Computed properties of Cs2ThI4Br2 (I4/mmm)

This crystal was derived from Cs2ThI6 (Fm-3m) by replacing 33.3% of the I by Br in an ordered pattern.

How was it computed?
We optimised the atoms and lattice with plane-wave HSE06 in VASP, keeping the symmetry. We then ran the hybrid DSH (VASP) on the result. For comparison we relaxed it with r2SCAN (VASP) and the machine-learned potential PET-OMat-S.

Computing times, on virtual CPUs of a shared Intel Xeon server
Method | k-points | One run
HSE06 (VASP) | 2×2×2 | 3.7 min on 6 CPUs
r2SCAN (VASP) | 4×4×4 | 8.7 min on 2 CPUs
DSH (VASP) | 2×2×2 | 3.1 min on 4 CPUs
PET-OMat-S | n/a | under 1 s on 1 CPU
One run is the wall time to compute the 9-atom cell from scratch, at fixed geometry with those k-points, plus any analysis of its bands, orbitals and charges, which differs between methods. One run of DSH (VASP) leaves out the run for its permittivity. Semilocal runs correct the energies, forces and stresses of HSE06 (VASP) for a coarse k-mesh, and a single run's time leaves them out.

A machine-learned potential finds that this structure, once disturbed, distorts and gains at least 6 meV per atom. Spin-orbit coupling is left out of the properties listed below, though the crystal holds I and Th. The formation energy's elemental references include the Br2 molecule and the I2 molecule. DSH is the doubly screened hybrid on PBE, with full exact exchange at short range, a share 1/ε∞ at long range, and a range that follows from the valence electrons' density. By the cell's electronic permittivity in PBEsol, 1/ε∞ is 29.9%. The HSE06 k-mesh is coarse, which can put its gap about 0.05 eV off.

Where are the atoms?
data_Cs2ThI4Br2
_symmetry_space_group_name_H-M 'I4/mmm'
_symmetry_Int_Tables_number 139
_cell_length_a 8.685
_cell_length_b 8.685
_cell_length_c 11.622
_cell_angle_alpha 90
_cell_angle_beta 90
_cell_angle_gamma 90
loop_
_atom_site_label
_atom_site_fract_x
_atom_site_fract_y
_atom_site_fract_z
I1 0.2507 0.2507 0
Br1 0 0 0.2412
Cs1 0 0.5 0.25
Th1 0 0 0

Th has 2 Br at 2.80 and 4 I at 3.08 Å.

What does the calculation predict?
Property | HSE06 | r2SCAN | PET-OMat-S | DSH
Band gap (eV) | 4.08 | 3.58 | n/a | 5.26
Formation energy (eV/atom) | −1.812 | −1.955 | −1.724 | n/a
Volume per atom (Å³) | 48.70 | 47.01 | 49.71 | n/a
Harmonic-mean electron mass (m_e) | 0.981 | n/a | n/a | n/a

In HSE06 the gap is direct; the valence edge is mainly I p; the conduction edge is mainly Th d.

What is known of its stability?
At 0 K, PET-OMat-S finds a vibration that is very soft or unstable.